Relaxed structures: ZnCuAl4O8

In ZnCuAl4O8 at 8 GPa, every Cu atom was replaced by Mg or Cd. Each began in the structure of ZnCuAl4O8, and the atoms and the lattice relaxed at 8 GPa within its symmetry.

ZnCuAl4O8 (F-43m), at 8 GPa, spin-polarized, relaxed in MS1 (VASP):
{"group": "F-43m", "cell": {"a": 8.012}, "sites": [["Al", "16e", 0.1253, 0.1253, 0.8747], ["Cu", "4c", 0.25, 0.25, 0.25], ["O", "16e", 0.1108, 0.1108, 0.1108], ["O", "16e", 0.1391, 0.1391, 0.6391], ["Zn", "4b", 0, 0, 0.5]]}

MgZnAl4O8 (F-43m), at 8 GPa, relaxed in r2SCAN (VASP):
{"group": "F-43m", "cell": {"a": 7.984}, "sites": [["Al", "16e", 0.1244, 0.1244, 0.8756], ["Mg", "4c", 0.25, 0.25, 0.25], ["O", "16e", 0.1118, 0.1118, 0.1118], ["O", "16e", 0.1389, 0.1389, 0.6389], ["Zn", "4b", 0, 0, 0.5]]}

MgZnAl4O8 (F-43m), at 8 GPa, relaxed in PBEsol (VASP):
{"group": "F-43m", "cell": {"a": 8.001}, "sites": [["Al", "16e", 0.1243, 0.1243, 0.8757], ["Mg", "4c", 0.25, 0.25, 0.25], ["O", "16e", 0.1119, 0.1119, 0.1119], ["O", "16e", 0.1387, 0.1387, 0.6387], ["Zn", "4b", 0, 0, 0.5]]}

MgZnAl4O8 (F-43m), at 8 GPa, relaxed in MS1 (VASP):
{"group": "F-43m", "cell": {"a": 8.01}, "sites": [["Al", "16e", 0.1243, 0.1243, 0.8757], ["Mg", "4c", 0.25, 0.25, 0.25], ["O", "16e", 0.1117, 0.1117, 0.1117], ["O", "16e", 0.139, 0.139, 0.639], ["Zn", "4b", 0, 0, 0.5]]}

ZnCdAl4O8 (F-43m), at 8 GPa, relaxed in r2SCAN (VASP):
{"group": "F-43m", "cell": {"a": 8.145}, "sites": [["Al", "16e", 0.1245, 0.1245, 0.8755], ["Cd", "4c", 0.25, 0.25, 0.25], ["O", "16e", 0.1049, 0.1049, 0.1049], ["O", "16e", 0.1394, 0.1394, 0.6394], ["Zn", "4b", 0, 0, 0.5]]}

ZnCdAl4O8 (F-43m), at 8 GPa, relaxed in PBEsol (VASP):
{"group": "F-43m", "cell": {"a": 8.152}, "sites": [["Al", "16e", 0.1246, 0.1246, 0.8754], ["Cd", "4c", 0.25, 0.25, 0.25], ["O", "16e", 0.1052, 0.1052, 0.1052], ["O", "16e", 0.1391, 0.1391, 0.6391], ["Zn", "4b", 0, 0, 0.5]]}

ZnCdAl4O8 (F-43m), at 8 GPa, relaxed in MS1 (VASP):
{"group": "F-43m", "cell": {"a": 8.172}, "sites": [["Al", "16e", 0.1245, 0.1245, 0.8755], ["Cd", "4c", 0.25, 0.25, 0.25], ["O", "16e", 0.1049, 0.1049, 0.1049], ["O", "16e", 0.1396, 0.1396, 0.6396], ["Zn", "4b", 0, 0, 0.5]]}
